Tb2PrCo2Ge3 (Cmcm)

The starting structure is that of Tb3Ir2Ge3 (Cmcm), with the Tb on one of its sites replaced by Pr, and Ir replaced by Co.

Method
VASP relaxed the atoms and the lattice in PBE, with PBE PAW potentials (Co, Ge_d, Pr_3, Tb_3), a 520 eV cutoff, Gaussian smearing of 0.1 eV and 7×7×2 k-points along the computed cell's own vectors. The spins are collinear and spin–orbit coupling is left out, so no moment has an orbital part. An atom's moment is the part within a sphere round it, so the atoms' moments needn't add up to the cell's. In a test, such moments on V to Ni lay typically 0.2 to 0.4 μB from measured ordered moments. In a test, a search of spin orders like the one below ended with antiparallel spins for three in four known antiferromagnets, and with parallel ones for seven in eight ferromagnets.

Computing times, on virtual CPUs of a shared server
Method | k-points | Work | Runs | Total CPU time
PBE (VASP) | 7×7×2 | 1 cell of 16 atoms, relaxed | 5 | 19 h
A total includes any relaxation, mostly from another method's geometry, and further runs for band edges, spin states, other properties or references, whose cells and meshes can differ.

The 4f electrons of Pr are frozen in the core, as in Pr³⁺, so no computed moment includes theirs. By Hund's rules the free ion has 3.2 μB, from spin and orbit together, and a crystal's field can lower that. The 4f electrons of Tb are frozen in the core, as in Tb³⁺, so no computed moment includes theirs. By Hund's rules the free ion has 9 μB, from spin and orbit together, and a crystal's field can lower that. The PBE formation energy is against the pure elements, each relaxed by the same method, and has no fitted corrections. In a test on known compounds, such values lay typically 0.05 eV per atom from measured enthalpies, and over 0.18 in one case of ten. It doesn't show whether the crystal is stable against other compounds.

Structure
The crystal is orthorhombic, Cmcm (No. 63), with a = 4.196 Å, b = 10.717 Å, c = 14.200 Å. These and the sites are of the conventional cell, and the computed one has 16 atoms.

Element | Site | Position | Spin moment in PBE, without the 4f electrons of Pr and Tb (μB)
Co | 8f | 0, 0.2149, 0.5827 | 0.66
Ge | 8f | 0, 0.3777, 0.0400 | 0.01
Ge | 4c | 0, 0.6639, 1/4 | 0.01
Pr | 4c | 0, 0.3648, 1/4 | −0.02
Tb | 8f | 0, 0.0849, 0.1090 | −0.01

Results
Net spin moment of the 16-atom cell, without the 4f electrons of Pr and Tb: PBE gives 2.54 μB
Formation energy: PBE gives −0.657 eV/atom
Volume: PBE gives 19.95 Å³ per atom

In PBE the state given has parallel spins, and no gap or one of under 0.1 eV. Its spins started with sizes of 2.5 μB on Co. The crystal was first relaxed from a start with parallel spins, and two other patterns of signs were then tried at that geometry. The first state is the one given. The nearest other had antiparallel spins that cancel, and lay 9 meV per atom of Co above it. So small a difference leaves the true order open. The relaxation kept the symmetry of the atoms and their starting spins. Any distortions of under 0.02 Å were then averaged out.